Relaxed structures: TiO2

Biaxial strain was applied to TiO2 in the (0001) plane. Positive strain is tensile. The atoms and the rest of the lattice relaxed, so that the only stress is the imposed one.

TiO2 (P3121), +1.2% biaxial strain in the (0001) plane, relaxed in PBEsol (VASP):
{"group": "P3_121", "cell": {"a": 5.781, "c": 6.174}, "sites": [["O", "6c", 0.211, 0.7838, 0.498], ["Ti", "3a", 0, 0.4985, "2/3"]]}

TiO2 (P3121), +2.4% biaxial strain in the (0001) plane, relaxed in PBEsol (VASP):
{"group": "P3_121", "cell": {"a": 5.849, "c": 6.073}, "sites": [["O", "6c", 0.2135, 0.7845, 0.4992], ["Ti", "3a", 0, 0.4994, "2/3"]]}

TiO2 (P3121), +3.6% biaxial strain in the (0001) plane, relaxed in PBEsol (VASP):
{"group": "P3_121", "cell": {"a": 5.918, "c": 5.967}, "sites": [["O", "6c", 0.2136, 0.7829, 0.4985], ["Ti", "3a", 0, 0.499, "2/3"]]}

TiO2 (P3121), +3.6% biaxial strain in the (0001) plane, other dimensions held, relaxed in PBEsol (VASP):
{"group": "P3_121", "cell": {"a": 5.918, "c": 6.273}, "sites": [["O", "6c", 0.2188, 0.7804, 0.4996], ["Ti", "3a", 0, 0.4998, "2/3"]]}
